Relaxed structures: Sn2GeSi

Biaxial strain was applied to Sn2GeSi in the (001) plane. Positive strain is tensile. The atoms and the rest of the lattice relaxed, so that the only stress is the imposed one.

Sn2GeSi (P-4m2), +1.2% biaxial strain in the (001) plane, relaxed in r2SCAN (VASP):
{"group": "P-4m2", "cell": {"a": 4.345, "c": 6.0}, "sites": [["Ge", "1d", 0, 0, 0.5], ["Si", "1b", 0.5, 0.5, 0], ["Sn", "2g", 0, 0.5, 0.7544]]}

Sn2GeSi (P-4m2), +1.2% biaxial strain in the (001) plane, relaxed in PBEsol (Quantum ESPRESSO):
{"group": "P-4m2", "cell": {"a": 4.34, "c": 5.979}, "sites": [["Ge", "1d", 0, 0, 0.5], ["Si", "1b", 0.5, 0.5, 0], ["Sn", "2g", 0, 0.5, 0.7545]]}

Sn2GeSi (P-4m2), +1.2% biaxial strain in the (001) plane, relaxed in PBE (GPAW):
{"group": "P-4m2", "cell": {"a": 4.393, "c": 6.059}, "sites": [["Ge", "1d", 0, 0, 0.5], ["Si", "1b", 0.5, 0.5, 0], ["Sn", "2g", 0, 0.5, 0.7549]]}

Sn2GeSi (P-4m2), +1.2% biaxial strain in the (001) plane, relaxed in LDA (CP2K):
{"group": "P-4m2", "cell": {"a": 4.272, "c": 5.896}, "sites": [["Ge", "1d", 0, 0, 0.5], ["Si", "1b", 0.5, 0.5, 0], ["Sn", "2g", 0, 0.5, 0.7539]]}

Sn2GeSi (P-4m2), +2.4% biaxial strain in the (001) plane, relaxed in r2SCAN (VASP):
{"group": "P-4m2", "cell": {"a": 4.397, "c": 5.941}, "sites": [["Ge", "1d", 0, 0, 0.5], ["Si", "1b", 0.5, 0.5, 0], ["Sn", "2g", 0, 0.5, 0.7543]]}

Sn2GeSi (P-4m2), +2.4% biaxial strain in the (001) plane, relaxed in PBEsol (Quantum ESPRESSO):
{"group": "P-4m2", "cell": {"a": 4.392, "c": 5.913}, "sites": [["Ge", "1d", 0, 0, 0.5], ["Si", "1b", 0.5, 0.5, 0], ["Sn", "2g", 0, 0.5, 0.7545]]}

Sn2GeSi (P-4m2), +2.4% biaxial strain in the (001) plane, relaxed in PBE (GPAW):
{"group": "P-4m2", "cell": {"a": 4.445, "c": 5.997}, "sites": [["Ge", "1d", 0, 0, 0.5], ["Si", "1b", 0.5, 0.5, 0], ["Sn", "2g", 0, 0.5, 0.755]]}

Sn2GeSi (P-4m2), +2.4% biaxial strain in the (001) plane, relaxed in LDA (CP2K):
{"group": "P-4m2", "cell": {"a": 4.322, "c": 5.837}, "sites": [["Ge", "1d", 0, 0, 0.5], ["Si", "1b", 0.5, 0.5, 0], ["Sn", "2g", 0, 0.5, 0.7539]]}

Sn2GeSi (P-4m2), +3.6% biaxial strain in the (001) plane, relaxed in r2SCAN (VASP):
{"group": "P-4m2", "cell": {"a": 4.448, "c": 5.878}, "sites": [["Ge", "1d", 0, 0, 0.5], ["Si", "1b", 0.5, 0.5, 0], ["Sn", "2g", 0, 0.5, 0.7544]]}

Sn2GeSi (P-4m2), +3.6% biaxial strain in the (001) plane, relaxed in PBEsol (Quantum ESPRESSO):
{"group": "P-4m2", "cell": {"a": 4.443, "c": 5.846}, "sites": [["Ge", "1d", 0, 0, 0.5], ["Si", "1b", 0.5, 0.5, 0], ["Sn", "2g", 0, 0.5, 0.7546]]}

Sn2GeSi (P-4m2), +3.6% biaxial strain in the (001) plane, relaxed in PBE (GPAW):
{"group": "P-4m2", "cell": {"a": 4.497, "c": 5.935}, "sites": [["Ge", "1d", 0, 0, 0.5], ["Si", "1b", 0.5, 0.5, 0], ["Sn", "2g", 0, 0.5, 0.755]]}

Sn2GeSi (P-4m2), +3.6% biaxial strain in the (001) plane, relaxed in LDA (CP2K):
{"group": "P-4m2", "cell": {"a": 4.373, "c": 5.777}, "sites": [["Ge", "1d", 0, 0, 0.5], ["Si", "1b", 0.5, 0.5, 0], ["Sn", "2g", 0, 0.5, 0.754]]}

Sn2GeSi (P-4m2), +3.6% biaxial strain in the (001) plane, other dimensions held, relaxed in r2SCAN (VASP):
{"group": "P-4m2", "cell": {"a": 4.448, "c": 6.06}, "sites": [["Ge", "1d", 0, 0, 0.5], ["Si", "1b", 0.5, 0.5, 0], ["Sn", "2g", 0, 0.5, 0.7543]]}

Sn2GeSi (P-4m2), +3.6% biaxial strain in the (001) plane, other dimensions held, relaxed in PBEsol (Quantum ESPRESSO):
{"group": "P-4m2", "cell": {"a": 4.443, "c": 6.047}, "sites": [["Ge", "1d", 0, 0, 0.5], ["Si", "1b", 0.5, 0.5, 0], ["Sn", "2g", 0, 0.5, 0.7545]]}

Sn2GeSi (P-4m2), +3.6% biaxial strain in the (001) plane, other dimensions held, relaxed in PBE (GPAW):
{"group": "P-4m2", "cell": {"a": 4.497, "c": 6.123}, "sites": [["Ge", "1d", 0, 0, 0.5], ["Si", "1b", 0.5, 0.5, 0], ["Sn", "2g", 0, 0.5, 0.755]]}

Sn2GeSi (P-4m2), +3.6% biaxial strain in the (001) plane, other dimensions held, relaxed in LDA (CP2K):
{"group": "P-4m2", "cell": {"a": 4.373, "c": 5.954}, "sites": [["Ge", "1d", 0, 0, 0.5], ["Si", "1b", 0.5, 0.5, 0], ["Sn", "2g", 0, 0.5, 0.754]]}
